Relaxed structures: WPt14Pd

One point defect at a time was put into WPt14Pd: W-on-Pt antisite (site 2 of 5); Pd-on-Pt antisite (site 3 of 5); Pt vacancy (site 4 of 5). The perfect cell has 32 atoms. Its lattice was held, and the atoms relaxed.

WPt14Pd (P4/mmm), relaxed in r2SCAN (our DFT code):
{"group": "P4/mmm", "cell": {"a": 5.567, "c": 7.874}, "sites": [["Pd", "1c", 0.5, 0.5, 0], ["Pt", "1b", 0, 0, 0.5], ["Pt", "1d", 0.5, 0.5, 0.5], ["Pt", "2e", 0, 0.5, 0.5], ["Pt", "2f", 0, 0.5, 0], ["Pt", "8r", 0.2469, 0.2469, 0.2437], ["W", "1a", 0, 0, 0]]}

WPt14Pd (P4/mmm), relaxed in PBEsol (our DFT code):
{"group": "P4/mmm", "cell": {"a": 5.537, "c": 7.828}, "sites": [["Pd", "1c", 0.5, 0.5, 0], ["Pt", "1b", 0, 0, 0.5], ["Pt", "1d", 0.5, 0.5, 0.5], ["Pt", "2e", 0, 0.5, 0.5], ["Pt", "2f", 0, 0.5, 0], ["Pt", "8r", 0.2473, 0.2473, 0.2445], ["W", "1a", 0, 0, 0]]}

WPt14Pd (P4/mmm), relaxed in BEEF-vdW (VASP):
{"group": "P4/mmm", "cell": {"a": 5.643, "c": 7.972}, "sites": [["Pd", "1c", 0.5, 0.5, 0], ["Pt", "1b", 0, 0, 0.5], ["Pt", "1d", 0.5, 0.5, 0.5], ["Pt", "2e", 0, 0.5, 0.5], ["Pt", "2f", 0, 0.5, 0], ["Pt", "8r", 0.2465, 0.2465, 0.2433], ["W", "1a", 0, 0, 0]]}

WPt14Pd (P4/mmm), relaxed in r2SCAN+SOC (our DFT code):
{"group": "P4/mmm", "cell": {"a": 5.573, "c": 7.855}, "sites": [["Pd", "1c", 0.5, 0.5, 0], ["Pt", "1b", 0, 0, 0.5], ["Pt", "1d", 0.5, 0.5, 0.5], ["Pt", "2e", 0, 0.5, 0.5], ["Pt", "2f", 0, 0.5, 0], ["Pt", "8r", 0.247, 0.247, 0.2442], ["W", "1a", 0, 0, 0]]}

A neutral W-on-Pt antisite (site 2 of 5) in WPt14Pd (P4/mmm), 32-atom cell, relaxed in r2SCAN (our DFT code):
{"group": "I4/mmm", "cell": {"a": 7.872, "c": 15.749}, "sites": [["Pd", "4e", 0, 0, 0.2455], ["Pt", "2a", 0, 0, 0], ["Pt", "4c", 0, 0.5, 0], ["Pt", "8f", 0.25, 0.25, 0.25], ["Pt", "8h", 0.2451, 0.2451, 0.5], ["Pt", "16n", 0, 0.2453, 0.3739], ["Pt", "16n", 0, 0.2588, 0.1272], ["W", "2b", 0, 0, 0.5], ["W", "4d", 0, 0.5, 0.25]]}

A neutral W-on-Pt antisite (site 2 of 5) in WPt14Pd (P4/mmm), 32-atom cell, relaxed in PBEsol (our DFT code):
{"group": "I4/mmm", "cell": {"a": 7.83, "c": 15.656}, "sites": [["Pd", "4e", 0, 0, 0.2466], ["Pt", "2a", 0, 0, 0], ["Pt", "4c", 0, 0.5, 0], ["Pt", "8f", 0.25, 0.25, 0.25], ["Pt", "8h", 0.2457, 0.2457, 0.5], ["Pt", "16n", 0, 0.2462, 0.3741], ["Pt", "16n", 0, 0.2571, 0.127], ["W", "2b", 0, 0, 0.5], ["W", "4d", 0, 0.5, 0.25]]}

A neutral W-on-Pt antisite (site 2 of 5) in WPt14Pd (P4/mmm), 32-atom cell, relaxed in BEEF-vdW (VASP):
{"group": "I4/mmm", "cell": {"a": 7.981, "c": 15.944}, "sites": [["Pd", "4e", 0, 0, 0.246], ["Pt", "2a", 0, 0, 0], ["Pt", "4c", 0, 0.5, 0], ["Pt", "8f", 0.25, 0.25, 0.25], ["Pt", "8h", 0.2447, 0.2447, 0.5], ["Pt", "16n", 0, 0.2454, 0.374], ["Pt", "16n", 0, 0.2592, 0.1276], ["W", "2b", 0, 0, 0.5], ["W", "4d", 0, 0.5, 0.25]]}

A neutral W-on-Pt antisite (site 2 of 5) in WPt14Pd (P4/mmm), 32-atom cell, relaxed in r2SCAN+SOC (our DFT code):
{"group": "I4/mmm", "cell": {"a": 7.881, "c": 15.709}, "sites": [["Pd", "4e", 0, 0, 0.2462], ["Pt", "2a", 0, 0, 0], ["Pt", "4c", 0, 0.5, 0], ["Pt", "8f", 0.25, 0.25, 0.25], ["Pt", "8h", 0.2456, 0.2456, 0.5], ["Pt", "16n", 0, 0.246, 0.3741], ["Pt", "16n", 0, 0.2579, 0.1272], ["W", "2b", 0, 0, 0.5], ["W", "4d", 0, 0.5, 0.25]]}

A neutral Pd-on-Pt antisite (site 3 of 5) in WPt14Pd (P4/mmm), 32-atom cell, relaxed in r2SCAN (our DFT code):
{"group": "Fmmm", "cell": {"a": 11.133, "b": 11.133, "c": 15.749}, "sites": [["Pd", "4a", 0, 0, 0], ["Pd", "8c", 0, 0.25, 0.25], ["Pt", "4b", 0, 0, 0.5], ["Pt", "8e", 0.25, 0.25, 0], ["Pt", "8f", 0.25, 0.25, 0.25], ["Pt", "8g", 0.2495, 0, 0], ["Pt", "8h", 0, 0.2498, 0.5], ["Pt", "8i", 0, 0, 0.2498], ["Pt", "32p", 0.1264, 0.1235, 0.1281], ["Pt", "32p", 0.1267, 0.1235, 0.3719], ["W", "8d", 0.25, 0, 0.25]]}

A neutral Pd-on-Pt antisite (site 3 of 5) in WPt14Pd (P4/mmm), 32-atom cell, relaxed in PBEsol (our DFT code):
{"group": "Fmmm", "cell": {"a": 11.073, "b": 11.073, "c": 15.656}, "sites": [["Pd", "4a", 0, 0, 0], ["Pd", "8c", 0, 0.25, 0.25], ["Pt", "4b", 0, 0, 0.5], ["Pt", "8e", 0.25, 0.25, 0], ["Pt", "8f", 0.25, 0.25, 0.25], ["Pt", "8g", 0.2495, 0, 0], ["Pt", "8h", 0, 0.2499, 0.5], ["Pt", "8i", 0, 0, 0.2498], ["Pt", "32p", 0.1262, 0.1237, 0.1277], ["Pt", "32p", 0.1265, 0.1236, 0.3723], ["W", "8d", 0.25, 0, 0.25]]}

A neutral Pd-on-Pt antisite (site 3 of 5) in WPt14Pd (P4/mmm), 32-atom cell, relaxed in BEEF-vdW (VASP):
{"group": "Fmmm", "cell": {"a": 11.287, "b": 11.287, "c": 15.944}, "sites": [["Pd", "4a", 0, 0, 0], ["Pd", "8c", 0, 0.25, 0.25], ["Pt", "4b", 0, 0, 0.5], ["Pt", "8e", 0.25, 0.25, 0], ["Pt", "8f", 0.25, 0.25, 0.25], ["Pt", "8g", 0.2497, 0, 0], ["Pt", "8h", 0, 0.2496, 0.5], ["Pt", "8i", 0, 0, 0.2498], ["Pt", "32p", 0.1267, 0.1233, 0.1283], ["Pt", "32p", 0.1269, 0.1233, 0.3717], ["W", "8d", 0.25, 0, 0.25]]}

A neutral Pd-on-Pt antisite (site 3 of 5) in WPt14Pd (P4/mmm), 32-atom cell, relaxed in r2SCAN+SOC (our DFT code):
{"group": "Fmmm", "cell": {"a": 11.146, "b": 11.146, "c": 15.709}, "sites": [["Pd", "4a", 0, 0, 0], ["Pd", "8c", 0, 0.25, 0.25], ["Pt", "4b", 0, 0, 0.5], ["Pt", "8e", 0.25, 0.25, 0], ["Pt", "8f", 0.25, 0.25, 0.25], ["Pt", "8g", 0.2496, 0, 0], ["Pt", "8h", 0, 0.2497, 0.5], ["Pt", "8i", 0, 0, 0.2497], ["Pt", "32p", 0.1264, 0.1236, 0.1279], ["Pt", "32p", 0.1267, 0.1235, 0.3722], ["W", "8d", 0.25, 0, 0.25]]}

A neutral Pt vacancy (site 4 of 5) in WPt14Pd (P4/mmm), 32-atom cell, relaxed in r2SCAN (our DFT code):
{"group": "Fmmm", "cell": {"a": 11.133, "b": 11.133, "c": 15.749}, "sites": [["Pd", "8h", 0, 0.2413, 0], ["Pt", "4b", 0, 0, 0.5], ["Pt", "8c", 0, 0.25, 0.25], ["Pt", "8d", 0.25, 0, 0.25], ["Pt", "8e", 0.25, 0.25, 0], ["Pt", "8f", 0.25, 0.25, 0.25], ["Pt", "8i", 0, 0, 0.25], ["Pt", "32p", 0.1236, 0.1197, 0.1186], ["Pt", "32p", 0.127, 0.1252, 0.3787], ["W", "8g", 0.2475, 0, 0]]}

A neutral Pt vacancy (site 4 of 5) in WPt14Pd (P4/mmm), 32-atom cell, relaxed in PBEsol (our DFT code):
{"group": "Fmmm", "cell": {"a": 11.073, "b": 11.073, "c": 15.656}, "sites": [["Pd", "8h", 0, 0.2423, 0], ["Pt", "4b", 0, 0, 0.5], ["Pt", "8c", 0, 0.25, 0.25], ["Pt", "8d", 0.25, 0, 0.25], ["Pt", "8e", 0.25, 0.25, 0], ["Pt", "8f", 0.25, 0.25, 0.25], ["Pt", "8i", 0, 0, 0.2498], ["Pt", "32p", 0.1235, 0.1202, 0.1191], ["Pt", "32p", 0.1268, 0.1251, 0.3782], ["W", "8g", 0.2476, 0, 0]]}

A neutral Pt vacancy (site 4 of 5) in WPt14Pd (P4/mmm), 32-atom cell, relaxed in BEEF-vdW (VASP):
{"group": "Fmmm", "cell": {"a": 11.287, "b": 11.287, "c": 15.944}, "sites": [["Pd", "8h", 0, 0.2428, 0], ["Pt", "4b", 0, 0, 0.5], ["Pt", "8c", 0, 0.25, 0.25], ["Pt", "8d", 0.25, 0, 0.25], ["Pt", "8e", 0.25, 0.25, 0], ["Pt", "8f", 0.25, 0.25, 0.25], ["Pt", "8i", 0, 0, 0.2498], ["Pt", "32p", 0.1238, 0.1195, 0.1182], ["Pt", "32p", 0.1273, 0.1248, 0.3787], ["W", "8g", 0.2487, 0, 0]]}

A neutral Pt vacancy (site 4 of 5) in WPt14Pd (P4/mmm), 32-atom cell, relaxed in r2SCAN+SOC (our DFT code):
{"group": "Fmmm", "cell": {"a": 11.146, "b": 11.146, "c": 15.709}, "sites": [["Pd", "8h", 0, 0.242, 0], ["Pt", "4b", 0, 0, 0.5], ["Pt", "8c", 0, 0.25, 0.25], ["Pt", "8d", 0.25, 0, 0.25], ["Pt", "8e", 0.25, 0.25, 0], ["Pt", "8f", 0.25, 0.25, 0.25], ["Pt", "8i", 0, 0, 0.2496], ["Pt", "32p", 0.1238, 0.1199, 0.1188], ["Pt", "32p", 0.1269, 0.1251, 0.3783], ["W", "8g", 0.2477, 0, 0]]}
